Relaxed structures: KCNS

Films of KCNS with (010) faces were cut to different thicknesses. Each has the bulk's composition, and bare surfaces. The in-plane lattice was held at the bulk's, and all atoms relaxed.

The (010) surface of KCNS (Pbcm), 6.6 Å film, relaxed in PBEsol (VASP):
16
Lattice="7.4945 0 0 0 6.6602 0 0 0 18.5054" pbc="T T F"
S 1.874 2.904 6.485
N 5.621 0.338 6.867
C 5.621 1.361 7.465
C 1.874 1.724 7.592
K 0.006 5.28 7.851
K 3.741 5.28 7.851
N 1.874 0.826 8.384
S 5.621 2.716 8.385
S 1.874 3.944 10.121
N 5.621 5.835 10.121
K 3.754 1.38 10.655
K 7.488 1.38 10.655
C 5.621 4.937 10.913
C 1.874 5.299 11.04
N 1.874 6.322 11.639
S 5.621 3.756 12.021

The (010) surface of KCNS (Pbcm), 9.9 Å film, relaxed in PBEsol (VASP):
24
Lattice="7.4945 0 0 0 6.6602 0 0 0 21.79" pbc="T T F"
S 1.874 2.824 6.534
N 5.621 0.451 6.789
C 5.621 1.433 7.453
C 1.874 1.667 7.669
K 3.766 5.345 7.735
K 7.476 5.345 7.735
N 1.874 0.789 8.482
S 5.621 2.73 8.452
S 1.874 3.936 9.915
N 5.621 5.965 9.921
C 5.621 5.099 10.74
K 0 1.377 10.895
K 3.747 1.377 10.895
C 1.874 5.099 11.05
S 5.621 3.936 11.875
N 1.874 5.965 11.869
N 5.621 0.789 13.308
S 1.874 2.73 13.338
C 5.621 1.667 14.121
K 0.019 5.345 14.055
K 3.729 5.345 14.055
C 1.874 1.433 14.337
N 1.874 0.451 15.001
S 5.621 2.824 15.256

The (010) surface of KCNS (Pbcm), 13.1 Å film, relaxed in PBEsol (VASP):
32
Lattice="7.4945 0 0 0 6.6602 0 0 0 25.0746" pbc="T T F"
S 1.874 2.836 6.549
N 5.621 0.436 6.765
C 5.621 1.419 7.428
C 1.874 1.679 7.683
K 3.767 5.334 7.732
K 7.475 5.334 7.732
S 5.621 2.719 8.424
N 1.874 0.799 8.494
N 5.621 5.912 9.886
S 1.874 3.998 9.964
C 5.621 5.073 10.733
K 3.759 1.336 10.826
K 7.483 1.336 10.826
C 1.874 5.135 11.129
S 5.621 3.944 11.899
N 1.874 5.974 11.976
N 5.621 0.686 13.098
S 1.874 2.716 13.175
C 5.621 1.525 13.945
K 0.011 5.324 14.249
K 3.736 5.324 14.249
C 1.874 1.588 14.342
S 5.621 2.662 15.11
N 1.874 0.748 15.189
N 5.621 5.862 16.58
S 1.874 3.942 16.651
K 0.02 1.326 17.342
K 3.727 1.326 17.342
C 5.621 4.981 17.391
C 1.874 5.241 17.646
N 1.874 6.225 18.309
S 5.621 3.824 18.525

The (010) surface of KCNS (Pbcm), 16.4 Å film, relaxed in PBEsol (VASP):
40
Lattice="7.4945 0 0 0 6.6602 0 0 0 28.3591" pbc="T T F"
S 1.874 2.835 6.552
N 5.621 0.435 6.763
C 5.621 1.419 7.425
C 1.874 1.676 7.684
K 3.766 5.334 7.733
K 7.476 5.334 7.733
S 5.621 2.72 8.42
N 1.874 0.794 8.494
N 5.621 5.922 9.876
S 1.874 3.982 9.97
C 5.621 5.082 10.723
K 3.761 1.343 10.829
K 7.481 1.343 10.829
C 1.874 5.121 11.131
S 5.621 3.95 11.886
N 1.874 5.965 11.973
N 5.621 0.742 13.078
S 1.874 2.665 13.221
C 5.621 1.557 13.949
K 0 5.383 14.18
K 3.747 5.383 14.18
C 1.874 1.557 14.411
S 5.621 2.665 15.138
N 1.874 0.742 15.281
N 5.621 5.965 16.386
S 1.874 3.95 16.473
C 5.621 5.121 17.228
K 0.014 1.343 17.53
K 3.734 1.343 17.53
C 1.874 5.082 17.636
S 5.621 3.982 18.389
N 1.874 5.922 18.483
N 5.621 0.794 19.865
S 1.874 2.72 19.939
K 0.019 5.334 20.626
K 3.728 5.334 20.626
C 5.621 1.676 20.675
C 1.874 1.419 20.934
N 1.874 0.435 21.597
S 5.621 2.835 21.807
